Relaxed structures: AgCuS

In AgCuS, every Cu atom was replaced by Li or Au. Each began in the structure of AgCuS, and the atoms and the lattice relaxed within its symmetry.

AgCuS (Cmcm), relaxed in LDA (VASP):
{"group": "Cmcm", "cell": {"a": 3.837, "b": 6.722, "c": 7.894}, "sites": [["Ag", "4a", 0, 0, 0], ["Cu", "4c", 0, 0.4678, 0.25], ["S", "4c", 0, 0.2005, 0.75]]}

AgAuS (Cmcm), relaxed in LDA (VASP):
{"group": "Cmcm", "cell": {"a": 4.458, "b": 6.997, "c": 7.266}, "sites": [["Ag", "4a", 0, 0, 0], ["Au", "4c", 0, 0.3888, 0.75], ["S", "4c", 0, 0.226, 0.25]]}
